Relaxed structures: CuZnS2

In strained CuZnS2, one Cu atom in 9 was replaced by Ag, Sb or Au. All runs used one cell of 36 atoms, in which the atoms and the lattice normal to the strained plane relaxed.

Ag substituting for Cu in CuZnS2 (P3m1), under +2% of biaxial strain in the (0001) plane, 1 in 9, relaxed in PBEsol:
{"group": "R3m", "cell": {"a": 11.224, "c": 18.408}, "sites": [["Ag", "3a", 0, 0, 0.9405], ["Cu", "3a", 0, 0, 0.2767], ["Cu", "3a", 0, 0, 0.6111], ["Cu", "18c", 0.0033, 0.3342, 0.2767], ["S", "3a", 0, 0, 0.0741], ["S", "3a", 0, 0, 0.4007], ["S", "3a", 0, 0, 0.7352], ["S", "9b", 0.0917, 0.5459, 0.569], ["S", "9b", 0.1106, 0.2211, 0.5722], ["S", "9b", 0.1107, 0.2214, 0.2393], ["S", "18c", 0.0013, 0.3345, 0.0669], ["Zn", "9b", 0.1087, 0.5543, 0.4437], ["Zn", "9b", 0.1091, 0.5545, 0.7797], ["Zn", "9b", 0.1108, 0.2216, 0.446]]}

Sb substituting for Cu in CuZnS2 (P3m1), under +2% of biaxial strain in the (0001) plane, 1 in 9, relaxed in PBEsol:
{"group": "R3m", "cell": {"a": 11.224, "c": 18.452}, "sites": [["Cu", "3a", 0, 0, 0.2759], ["Cu", "3a", 0, 0, 0.6116], ["Cu", "18c", 0.0099, 0.3375, 0.2774], ["S", "3a", 0, 0, 0.0703], ["S", "3a", 0, 0, 0.3998], ["S", "3a", 0, 0, 0.738], ["S", "9b", 0.0855, 0.5428, 0.5706], ["S", "9b", 0.1094, 0.2187, 0.5725], ["S", "9b", 0.1101, 0.2202, 0.2376], ["S", "18c", 0.0008, 0.3356, 0.0673], ["Sb", "3a", 0, 0, 0.9361], ["Zn", "9b", 0.0997, 0.5499, 0.78], ["Zn", "9b", 0.1079, 0.554, 0.4421], ["Zn", "9b", 0.1099, 0.2198, 0.4472]]}

Au substituting for Cu in CuZnS2 (P3m1), under +2% of biaxial strain in the (0001) plane, 1 in 9, relaxed in PBEsol:
{"group": "R3m", "cell": {"a": 11.224, "c": 18.408}, "sites": [["Au", "3a", 0, 0, 0.9409], ["Cu", "3a", 0, 0, 0.2774], ["Cu", "3a", 0, 0, 0.6103], ["Cu", "18c", 0.003, 0.334, 0.2766], ["S", "3a", 0, 0, 0.0739], ["S", "3a", 0, 0, 0.401], ["S", "3a", 0, 0, 0.7344], ["S", "9b", 0.0965, 0.5483, 0.5697], ["S", "9b", 0.1107, 0.2214, 0.2391], ["S", "9b", 0.1107, 0.2214, 0.5722], ["S", "18c", 0.0011, 0.3343, 0.067], ["Zn", "9b", 0.1078, 0.5539, 0.7799], ["Zn", "9b", 0.1096, 0.5548, 0.4433], ["Zn", "9b", 0.1109, 0.2218, 0.4461]]}
